Relaxed structures: KHTe

In KHTe, a fraction x of the Te atoms was replaced by S. Every composition used one cell of 12 atoms with 4 of these sites, and the atoms and the lattice relaxed.

KHTe (P1), relaxed in PBEsol (our DFT code):
12
Lattice="-2.8964 4.9387 0.0138 -2.6475 -4.7012 6.0543 5.6357 0.2044 6.1213" pbc="T T T"
K -2.908 1.844 3.048
Te -2.689 -1.255 4.603
Te 0.005 3.668 4.643
K -2.64 -4.674 6.047
H -2.917 1.411 6.024
H -0.433 -2.88 6.117
K 0.053 0.248 6.087
H 2.673 1.395 6.051
H 2.261 2.043 6.157
Te -2.821 -1.526 7.461
Te 2.769 -1.542 7.487
K 0.034 -2.874 9.129

K2H2TeS (Cm), relaxed in PBEsol (our DFT code) (doubtful):
{"group": "Cm", "cell": {"a": 9.82, "b": 5.151, "c": 5.764, "beta": 98.49}, "sites": [["H", "2a", 0.3042, 0, 0.0028], ["H", "2a", 0.3829, 0, 0.0457], ["K", "2a", 0.2765, 0, 0.4779], ["K", "2a", 0.459, 0.5, 0.0238], ["S", "2a", 0.1536, 0.5, 0.1846], ["Te", "2a", 0.1161, 0.5, 0.748]]}

K2H2TeS (started in Cm), relaxed in GAM (VASP):
12
Lattice="-2.6568 5.0885 0.397 -2.5673 -4.447 5.7766 5.2379 0.7278 6.1518" pbc="T T T"
K -2.763 2.431 3.067
Te -2.733 -0.938 4.538
Te -0.159 4.193 4.924
H -0.097 -2.766 6.044
K -0.128 0.868 6.209
K 5.103 0.911 6.198
H 2.477 2.365 6.43
H -2.749 1.627 6.71
H 2.482 1.67 6.7
S -2.726 -1.088 6.973
S 2.505 -1.045 6.962
K -0.1 -1.973 8.833

K2H2TeS (started in Cm), relaxed in r2SCAN (our DFT code):
12
Lattice="-2.6322 4.9436 0.3016 -2.5432 -4.4186 5.6856 5.1916 0.6101 5.9667" pbc="T T T"
K -0.134 0.153 0.122
K -2.736 2.221 2.967
Te -2.706 -1.027 4.436
Te -0.155 3.959 4.727
H -0.097 -2.704 5.821
K -0.126 0.721 6.099
H 2.455 2.282 6.112
H 2.46 1.566 6.343
H -2.723 1.524 6.354
S -2.7 -1.141 6.911
S 2.484 -1.099 6.9
K -0.096 -2.155 8.643

K2H2TeS (started in Cm), relaxed in HISS (our DFT code):
12
Lattice="-2.6291 4.9459 0.3056 -2.5423 -4.4192 5.7198 5.1858 0.6132 6.0031" pbc="T T T"
K -0.133 0.156 0.106
K -2.733 2.237 2.987
Te -2.703 -1.032 4.482
Te -0.154 3.957 4.776
H -0.101 -2.715 5.875
K -0.126 0.726 6.12
H 2.449 2.274 6.17
H -2.722 1.518 6.406
H 2.457 1.561 6.395
S -2.698 -1.13 6.921
S 2.48 -1.087 6.909
K -0.097 -2.139 8.696

K2H2TeS (started in Cm), relaxed in HSE06 (our DFT code):
12
Lattice="-2.6417 4.9735 0.3239 -2.5546 -4.424 5.7274 5.2104 0.6364 6.029" pbc="T T T"
K -0.134 0.16 0.084
K -2.747 2.28 3.014
Te -2.717 -1.007 4.485
Te -0.155 4.01 4.797
H -0.1 -2.726 5.901
K -0.127 0.753 6.124
H 2.461 2.291 6.214
H 2.469 1.573 6.445
H -2.735 1.53 6.456
S -2.712 -1.121 6.941
S 2.492 -1.077 6.93
K -0.098 -2.1 8.731

K4H4TeS3 (P1), relaxed in r2SCAN (our DFT code):
12
Lattice="-2.8243 4.5911 0.1952 -2.7475 -4.2347 5.829 5.117 0.2051 5.6006" pbc="T T T"
K -3.055 1.627 3.114
S -2.89 -1.259 4.825
S -0.552 3.399 4.834
H 1.715 2.101 5.409
H -0.576 -2.582 5.701
K -0.23 0.363 5.676
H 2.318 1.744 5.681
K 2.205 4.658 5.766
H -3.014 1.368 5.949
S 2.388 -1.219 6.775
Te -2.85 -1.313 7.306
K 0.091 -2.686 8.631

K4H4TeS3 (P1), relaxed in HSE06 (our DFT code):
12
Lattice="-2.8639 4.6135 0.2376 -2.7975 -4.2124 5.8966 5.1153 0.2105 5.6246" pbc="T T T"
K -3.042 1.618 3.172
S -2.962 -1.214 4.944
S -0.595 3.402 4.937
H 1.667 2.132 5.432
H -0.709 -2.553 5.713
H 2.282 1.782 5.692
K -0.242 0.351 5.761
K 2.155 4.693 5.872
H -3.118 1.466 6.038
S 2.391 -1.242 6.824
Te -2.914 -1.257 7.405
K 0.063 -2.662 8.706

KHS (P1), relaxed in PBEsol (our DFT code):
12
Lattice="-2.5911 4.3963 -0.0626 -2.467 -4.339 5.5966 5.074 0.1048 5.5213" pbc="T T T"
K -2.595 1.529 2.729
S -0.089 3.029 4.399
S -2.564 -1.391 4.468
K -0.04 0.111 5.511
K 5.026 0.135 5.505
H -2.632 1.096 5.499
H 2.434 1.12 5.492
H 2.042 1.786 5.485
H -0.433 -2.634 5.554
S -2.561 -1.36 6.606
S 2.505 -1.336 6.599
K 0.004 -2.787 8.319

KHS (P1), relaxed in r2SCAN (our DFT code):
12
Lattice="-2.6301 4.4638 -0.0649 -2.4775 -4.3912 5.708 5.1247 0.0898 5.6313" pbc="T T T"
K -2.641 1.548 2.782
S -0.116 3.059 4.505
S -2.602 -1.414 4.576
K -0.047 0.108 5.621
K 5.07 0.117 5.615
H -2.641 1.149 5.603
H 2.475 1.158 5.598
H 2.097 1.805 5.597
H -0.389 -2.668 5.667
S -2.599 -1.382 6.717
S 2.517 -1.373 6.711
K -0.002 -2.835 8.484

KHS (P1), relaxed in HISS (our DFT code):
12
Lattice="-2.6273 4.4584 -0.0642 -2.477 -4.386 5.7324 5.1193 0.0911 5.6546" pbc="T T T"
K -2.628 1.552 2.795
S -0.113 3.058 4.543
S -2.598 -1.41 4.614
K -0.045 0.11 5.645
K 5.066 0.119 5.638
H -2.651 1.144 5.63
H 2.461 1.153 5.624
H 2.085 1.797 5.619
H -0.399 -2.671 5.69
S -2.595 -1.377 6.727
S 2.517 -1.368 6.72
K 0.007 -2.825 8.521
